Relaxed structures: WNi3

In WNi3, every W atom was replaced by Nb, Mo or Ta. Each began in the structure of WNi3, and the atoms and the lattice relaxed within its symmetry.

WNi3 (Pm-3n), relaxed in rev-vdW-DF2 (VASP):
{"group": "Pm-3n", "cell": {"a": 4.569}, "sites": [["Ni", "6c", 0, 0.5, 0.25], ["W", "2a", 0, 0, 0]]}

WNi3 (Pm-3n), relaxed in r2SCAN-L (VASP):
{"group": "Pm-3n", "cell": {"a": 4.579}, "sites": [["Ni", "6c", 0, 0.5, 0.25], ["W", "2a", 0, 0, 0]]}

WNi3 (Pm-3n), relaxed in HISS (our DFT code):
{"group": "Pm-3n", "cell": {"a": 4.512}, "sites": [["Ni", "6c", 0, 0.5, 0.25], ["W", "2a", 0, 0, 0]]}

NbNi3 (Pm-3n), unstable to distortion according to a learned potential, relaxed in rev-vdW-DF2 (VASP):
{"group": "Pm-3n", "cell": {"a": 4.63}, "sites": [["Nb", "2a", 0, 0, 0], ["Ni", "6c", 0, 0.5, 0.25]]}

NbNi3 (Pm-3n), unstable to distortion according to a learned potential, relaxed in r2SCAN-L (VASP):
{"group": "Pm-3n", "cell": {"a": 4.641}, "sites": [["Nb", "2a", 0, 0, 0], ["Ni", "6c", 0, 0.5, 0.25]]}

NbNi3 (Pm-3n), unstable to distortion according to a learned potential, relaxed in r2SCAN+rVV10 (our DFT code):
{"group": "Pm-3n", "cell": {"a": 4.602}, "sites": [["Nb", "2a", 0, 0, 0], ["Ni", "6c", 0, 0.5, 0.25]]}

NbNi3 (Pm-3n), unstable to distortion according to a learned potential, relaxed in HISS (our DFT code):
{"group": "Pm-3n", "cell": {"a": 4.583}, "sites": [["Nb", "2a", 0, 0, 0], ["Ni", "6c", 0, 0.5, 0.25]]}

NbNi3 (Pm-3n), unstable to distortion according to a learned potential, relaxed in HSE06 (our DFT code):
{"group": "Pm-3n", "cell": {"a": 4.603}, "sites": [["Nb", "2a", 0, 0, 0], ["Ni", "6c", 0, 0.5, 0.25]]}

MoNi3 (Pm-3n), relaxed in rev-vdW-DF2 (VASP):
{"group": "Pm-3n", "cell": {"a": 4.565}, "sites": [["Mo", "2a", 0, 0, 0], ["Ni", "6c", 0, 0.5, 0.25]]}

MoNi3 (Pm-3n), relaxed in r2SCAN-L (VASP):
{"group": "Pm-3n", "cell": {"a": 4.576}, "sites": [["Mo", "2a", 0, 0, 0], ["Ni", "6c", 0, 0.5, 0.25]]}

MoNi3 (Pm-3n), relaxed in HISS (our DFT code):
{"group": "Pm-3n", "cell": {"a": 4.505}, "sites": [["Mo", "2a", 0, 0, 0], ["Ni", "6c", 0, 0.5, 0.25]]}

TaNi3 (Pm-3n), relaxed in rev-vdW-DF2 (VASP):
{"group": "Pm-3n", "cell": {"a": 4.629}, "sites": [["Ni", "6c", 0, 0.5, 0.25], ["Ta", "2a", 0, 0, 0]]}

TaNi3 (Pm-3n), relaxed in r2SCAN-L (VASP):
{"group": "Pm-3n", "cell": {"a": 4.637}, "sites": [["Ni", "6c", 0, 0.5, 0.25], ["Ta", "2a", 0, 0, 0]]}

TaNi3 (Pm-3n), relaxed in HISS (our DFT code):
{"group": "Pm-3n", "cell": {"a": 4.582}, "sites": [["Ni", "6c", 0, 0.5, 0.25], ["Ta", "2a", 0, 0, 0]]}
